Ti2TaNbCu8 (C2/m)

This crystal was derived from TiNbCu4 (Immm) by replacing 50% of the Nb by Ta in an ordered pattern.

We optimised the atoms and lattice with plane-wave r2SCAN, keeping the symmetry. For comparison we relaxed it with the hybrid HSE06, PBEsol and the machine-learned potential PET-OMat-S.

Computing times, on virtual CPUs of a shared AMD EPYC server
Method | k-points | One run
r2SCAN | 7×7×7 | 2.6 min on 1 CPU
PBEsol | 7×7×7 | 1.7 min on 1 CPU
r2SCAN+D3(BJ)-ATM | 7×7×7 | 1.8 min on 2 CPUs
HSE06 | 7×7×7 | 59 s on 16 CPUs
HISS | 7×7×7 | 2.2 min on 12 CPUs
PET-OMat-S | n/a | under 1 s on 1 CPU
One run is the wall time to compute the 12-atom cell from scratch, at fixed geometry with those k-points, plus any analysis of its bands, orbitals and charges, which differs between methods.

HSE06 tends to make a metal's bands too wide and its moments too large, so a GGA is often nearer to measurement. The density of states is a broadened average over interpolated bands, and can be 20% or more from the value at the Fermi level itself.

{"space_group": "C2/m (No. 12)", "abc_angstrom": [8.485, 5.084, 8.483], "angles": [90, 120, 90], "sites": [["Ti", "2a", 0, 0, 0], ["Ti", "2c", 0, 0, 0.5], ["Cu", "8j", 0.333, 0.2508, 0.1661], ["Cu", "8j", 0.1665, 0.2499, 0.3329], ["Ta", "2b", 0, 0.5, 0], ["Nb", "2d", 0, 0.5, 0.5]]}

At 0 K, r2SCAN finds no imaginary vibration at the zone centre.

Property | r2SCAN | HSE06 | PBEsol | PET-OMat-S
Formation energy (eV/atom) | −0.066 | −0.001 | −0.085 | −0.057
Volume per atom (Å³) | 13.20 | 13.44 | 12.99 | 13.55
Bulk modulus (GPa) | n/a | n/a | 175 | 153
Density of states within 0.4 eV of E_F (states/eV per atom) | 0.42 | 0.34 | 0.44 | n/a
Shear modulus (GPa) | n/a | n/a | 81 | 69
Debye temperature from elasticity (K) | n/a | n/a | 417 | 389

It has no band gap in r2SCAN. It has none in HSE06 or HISS either.